Relaxed structures: Au5CuSn6

Films of Au5CuSn6 with (100) faces were cut to different thicknesses. Each has the bulk's composition, and bare surfaces. Indices refer to the conventional cell of the ordered crystal (C2/m). On the hexagonal axes of the simpler crystal in which Cu and Au aren't told apart, (100) is of the type {10-12}. The in-plane lattice was held at the bulk's, and all atoms relaxed.

The (100) surface of Au5CuSn6 (C2/m), 6.6 Å film, relaxed in PBEsol:
12
Lattice="4.3061 0 0 0 9.2437 0 0 0 18.1378" pbc="T T F"
Sn 2.153 7.977 6.61
Au 0 6.225 6.811
Au 2.153 1.54 7.046
Sn 2.153 4.281 7.277
Sn 0 1.473 8.818
Au 0 4.429 9.069
Cu 2.153 9.051 9.069
Sn 0 7.385 9.319
Sn 2.153 4.577 10.861
Au 2.153 7.318 11.092
Au 0 2.632 11.327
Sn 2.153 0.881 11.528

The (100) surface of Au5CuSn6 (C2/m), 13.2 Å film, relaxed in PBEsol:
24
Lattice="4.3061 0 0 0 9.2437 0 0 0 24.7246" pbc="T T F"
Sn 2.153 8.076 6.532
Au 0 6.333 6.815
Sn 2.153 4.365 7.091
Au 2.153 1.603 7.162
Sn 0 1.533 8.857
Au 0 4.458 8.965
Cu 2.153 9.052 9.129
Sn 0 7.411 9.364
Sn 2.153 4.676 10.742
Au 2.153 7.506 11.23
Au 0 2.911 11.346
Sn 2.153 1.048 11.566
Sn 0 7.617 13.158
Au 2.153 5.754 13.378
Au 0 1.159 13.495
Sn 0 3.989 13.982
Sn 2.153 1.254 15.361
Cu 0 8.856 15.595
Au 2.153 4.207 15.759
Sn 2.153 7.132 15.867
Sn 0 4.3 17.633
Au 0 7.062 17.563
Au 2.153 2.332 17.91
Sn 0 0.589 18.193

The (100) surface of Au5CuSn6 (C2/m), 19.8 Å film, relaxed in PBEsol:
36
Lattice="4.3061 0 0 0 9.2437 0 0 0 31.3115" pbc="T T F"
Sn 2.153 8.08 6.548
Au 0 6.337 6.824
Sn 2.153 4.368 7.045
Au 2.153 1.611 7.141
Sn 0 1.557 8.815
Au 0 4.468 8.953
Cu 2.153 9.086 9.139
Sn 0 7.439 9.359
Sn 2.153 4.72 10.749
Au 2.153 7.532 11.225
Au 0 2.904 11.313
Sn 2.153 1.059 11.606
Sn 0 7.693 13.137
Au 2.153 5.859 13.419
Au 0 1.211 13.565
Sn 0 4.045 13.856
Sn 2.153 1.296 15.366
Au 2.153 4.236 15.656
Cu 0 8.858 15.656
Sn 2.153 7.176 15.946
Sn 0 4.427 17.456
Au 0 7.261 17.746
Au 2.153 2.613 17.893
Sn 0 0.779 18.175
Sn 2.153 7.413 19.705
Au 0 5.568 19.999
Au 2.153 0.94 20.087
Sn 2.153 3.752 20.563
Sn 0 1.033 21.953
Cu 2.153 8.63 22.172
Au 0 4.004 22.358
Sn 0 6.915 22.497
Au 2.153 6.861 24.17
Sn 2.153 4.104 24.267
Au 0 2.135 24.488
Sn 2.153 0.391 24.763
